Co3Pt2Al3 (R-3m)

This crystal was derived from Co3Pt2Ni3 (R-3m; itself made from Ni3Fe by substitution) by replacing Ni by Al.

How was it computed?
Our DFT code relaxed the cell in r2SCAN, with our DFT code's soft PAW datasets, plane waves to 500 eV, Gaussian smearing of 0.1 eV. A copy was also relaxed with the hybrid HSE06 (our DFT code) and PBEsol (our DFT code).

Computing times, on virtual CPUs of a shared AMD EPYC server
Method | k-points | One run
r2SCAN (our DFT code) | 11×11×11 | 2.7 min on 1 CPU
PBEsol (our DFT code) | 11×11×11 | 1.7 min on 1 CPU
r2SCAN+rVV10 (our DFT code) | 11×11×11 | 65 s on 2 CPUs
SCAN+rVV10 (VASP) | 11×11×11 | not given
HSE06 (our DFT code) | 9×9×9 | 59 s on 16 CPUs
PBEsol+DMFT (w2dynamics) | 10×10×10 | not given
One run is the wall time to compute the 8-atom cell from scratch, at fixed geometry with those k-points, plus any analysis of its bands, orbitals and charges, which differs between methods. DMFT's k-points and times are for primitive cells, which can have fewer atoms, and one run covers its bands and all the iterations of its loop.

A machine-learned potential finds that this structure, once disturbed, distorts and gains at least 135 meV per atom. r2SCAN tends to overstate a metal's moments. HSE06 tends to make a metal's bands too wide and its moments too large, so a GGA is often nearer to measurement. The density of states is a broadened average over interpolated bands, and can be 20% or more from the value at the Fermi level itself. Bulk Co3Pt2Al3 was computed with parallel spins. At its relaxed geometry under PBEsol, the lower of two antiparallel starts ends within 15 meV per magnetic atom, so the true order is left open. That test may not hold for r2SCAN, which finds much larger moments.

Where are the atoms?
The crystal is trigonal (R-3m). Its primitive cell in extended XYZ format, in Å:
8
Lattice="-4.2287 0 0 2.1144 -3.6622 0 2.1144 1.2207 6.871" pbc="T T T"
Co 0 -2.441 4.19
Co 0 0 2.681
Co 2.114 -1.221 3.436
Al -2.114 -1.221 1.062
Al 2.114 -1.221 5.809
Al 0 0 0
Pt 0 0 5.355
Pt 0 -2.441 1.516

What does the calculation predict?
Property | Method and value
Formation energy (eV/atom) | r2SCAN gives −0.376, HSE06 gives −0.578, PBEsol gives −0.302
Spin moment per atom (μB) | r2SCAN gives 0.67, HSE06 gives 0.77, PBEsol gives 0.54
Volume per atom (Å³) | r2SCAN gives 13.30, HSE06 gives 13.93, PBEsol gives 13.00
Density of states at E_F (states/eV per atom) | r2SCAN gives 0.49, HSE06 gives 0.35, PBEsol gives 0.90

It has no band gap in r2SCAN, and the states at the Fermi level are mainly Co d. It has none in HSE06 either. Dynamical mean-field theory (PBEsol+DMFT in w2dynamics; U = 7.3 eV and J = 0.88 eV on Co d) describes the paramagnet at 600 K. Such results depend on U and J. The paramagnet is a metal whose quasiparticles are damped, so its mass enhancement is rough. It has a mass enhancement of 4.5 and unscreened d moments of up to 1.4 μB.

What is known of its stability?
At 0 K, the machine-learned potential MACE-MPA-0 finds it unstable against strain.